Monoclinic K3MgZn2P3O12 from first principles

This crystal was derived from NaMgAsO4 (I-4) by replacing Na by K, then replacing 66.7% of the Mg by Zn in an ordered pattern, then replacing As by P.

PBEsol: plane-wave DFT (VASP), gave the structure
HSE06: hybrid DFT (VASP), at the PBEsol geometry
SevenNet-l3i5: machine-learned potential, relaxed for itself

Computing times, on virtual CPUs of a shared Intel Xeon server
Method | k-points | One run
PBEsol (VASP) | 4×3×3 | 3.2 min on 2 CPUs
r2SCAN (VASP) | 4×3×3 | 5.9 min on 4 CPUs
PBEsol0 (VASP) | 2×2×2 | 3.4 min on 16 CPUs
HSE06 (VASP) | 3×2×2 | 4.7 min on 16 CPUs
SevenNet-l3i5 | n/a | under 1 s on 1 CPU
One run is the wall time to compute the 21-atom cell from scratch, at fixed geometry with those k-points, plus any analysis of its bands, orbitals and charges, which differs between methods. Semilocal runs correct the energies, forces and stresses of HSE06 (VASP) for a coarse k-mesh, and a single run's time leaves them out.

The formation energy's elemental references include orthorhombic P. The HSE06 k-mesh is coarse, which can put its gap about 0.05 eV off.

Monoclinic, C2 (No. 5), with a = 17.113 Å, b = 7.657 Å, c = 5.412 Å, β = 108.4°
O 4c (0.2401, 0.689, 0.135), 4c (0.0965, 0.700, 0.187), 4c (0.0719, 0.200, 0.475), 4c (0.2016, 0.479, 0.431), 4c (0.3651, 0.960, 0.065), 4c (0.4691, 0.473, 0.253)
K 4c (0.3326, 0.336, 0.331), 2a (0, 0.328, 0)
Zn 4c (0.1673, 0.333, 0.672)
Mg 2a (0, 0.834, 0)
P 4c (0.1680, 0.582, 0.173), 2b (0, 0.086, 1/2)

K has 4 O at 2.64 to 2.71 Å; Mg has 4 O at 1.93 to 1.94 Å; Zn has 4 O at 1.94 Å.

Method | Band gap (eV) | Formation energy (eV/atom) | Volume per atom (Å³) | Harmonic-mean electron mass (m_e)
PBEsol | 4.30 | −2.306 | 16.02 | 0.530
HSE06 | 6.14 | n/a | n/a | n/a
SevenNet-l3i5 | n/a | −2.243 | 16.61 | n/a

In PBEsol the gap is nearly direct; the valence edge is mainly O p; the conduction edge is mainly O s and Zn s.

At 0 K, SevenNet-l3i5 finds almost no stiffness against one strain.